Zn2AlO4 (I4/mmm)

This crystal was modelled from Ca2AlO4 (I4/mmm) by replacing Ca by Zn.

How was it computed?
The geometry is from r2SCAN (VASP, 520 eV cutoff) under symmetry constraints. Single-point runs followed with RPA@r2SCAN (VASP). Values from PBEsol (VASP) and the machine-learned potential SevenNet-l3i5 follow a separate relaxation.

Computing times, on virtual CPUs of a shared Intel Xeon server
Method | k-points | One run
r2SCAN (VASP) | 12×12×12 | 3 min on 4 CPUs
PBEsol (VASP) | 12×12×12 | 2.5 min on 1 CPU
r2SCAN-L (VASP) | 12×12×12 | 2.3 min on 2 CPUs
RPA@r2SCAN (VASP) | n/a | 56 min on 8 CPUs
SevenNet-l3i5 | n/a | under 1 s on 1 CPU
One run is the wall time to compute the 7-atom cell from scratch, at fixed geometry with those k-points, plus any analysis of its bands, orbitals and charges, which differs between methods. The RPA's time for a cell covers about twenty starts of its program, on the primitive cell and several k-meshes, which count as one run.

A machine-learned potential finds that this structure, once disturbed, distorts and gains at least 267 meV per atom. The RPA's numerical error is about 5 meV per atom in a crystal with a clear gap and 15 in one without, or at times three times that, so it doesn't resolve smaller differences. The density of states is a broadened average over interpolated bands, and can be 20% or more from the value at the Fermi level itself.

What does the calculation predict?
Method | Formation energy (eV/atom) | Volume per atom (Å³) | Density of states at E_F (states/eV per atom)
r2SCAN | −1.688 | 9.93 | 0.70
PBEsol | −1.533 | 9.96 | 0.73
RPA@r2SCAN | −1.708 | n/a | n/a
SevenNet-l3i5 | −1.469 | 10.27 | n/a

It has no band gap in r2SCAN, and the states at the Fermi level are mainly O p.

What is known of its stability?
At 0 K, SevenNet-l3i5 finds it unstable, with imaginary vibration at the zone centre (down to 199i cm⁻¹).

Where are the atoms?
The crystal is tetragonal (I4/mmm). Its primitive cell in POSCAR format:
Zn2AlO4
1.0
0 -3.6785 0
-3.6785 0 0
1.8392 -1.8392 -5.1358
O Al Zn
4 1 2
Direct
0.5 0 0
0 0.5 0
0.1804 0.8196 0.6392
0.8196 0.1804 0.3608
0 0 0
0.3615 0.6385 0.277
0.6385 0.3615 0.723